Na3AgBr4 (Pm-3m)

This crystal was built from AgBr (Fm-3m) by replacing 75% of the Ag by Na in an ordered pattern.

We optimised the atoms and lattice with plane-wave PBEsol in VASP, keeping the symmetry. We then ran the hybrid HSE06@PBE (GPAW) on the result. For comparison we relaxed it with the machine-learned potential PET-OMAD-S.

Computing times, on virtual CPUs of a shared server
Method | k-points | One run
PBEsol (VASP) | 5×5×5 | not given
r2SCAN+D3(BJ) (GPAW) | 5×5×5 | 2.1 min on 2 CPUs
HSE06@PBE (GPAW) | 3×3×3 | 1.7 min on 2 CPUs
PET-OMAD-S | n/a | under 1 s on 1 CPU
One run is the wall time to compute the 8-atom cell from scratch, at fixed geometry with those k-points, plus any analysis of its bands, orbitals and charges, which differs between methods.

The HSE06@PBE k-mesh misses a band edge, which was reached by a step of 0.52 eV along the PBEsol bands.

The crystal is cubic (Pm-3m). Its primitive cell in JSON:
{"lattice_angstrom": [[0.0, -5.8329, 0.0], [-5.8329, 0.0, 0.0], [0.0, 0.0, -5.8329]], "species": ["Br", "Br", "Br", "Br", "Na", "Na", "Na", "Ag"], "fractional": [[0.5, 0.5, 0.5], [0.5, 0.0, 0.0], [0.0, 0.5, 0.0], [0.0, 0.0, 0.5], [0.0, 0.0, 0.0], [0.0, 0.5, 0.5], [0.5, 0.0, 0.5], [0.5, 0.5, 0.0]]}

Property | PBEsol | HSE06@PBE | PET-OMAD-S
Band gap (eV) | 1.13 | 2.61 | n/a
Volume per atom (Å³) | 24.81 | n/a | 24.90
Mean static permittivity | 9.9 | n/a | n/a
Bulk modulus (GPa) | 29 | n/a | 30

In PBEsol the gap is indirect; the valence edge is mainly Ag d and Br p; the conduction edge is mainly Ag s.

At 0 K, PBEsol finds no imaginary vibration at the zone centre, though PET-OMAD-S finds it unstable, with imaginary vibration in a supercell of 64 atoms (down to 34i cm⁻¹). Its PBEsol energy of mixing from AgBr and NaBr in the Fm-3m structure is +6 meV/atom.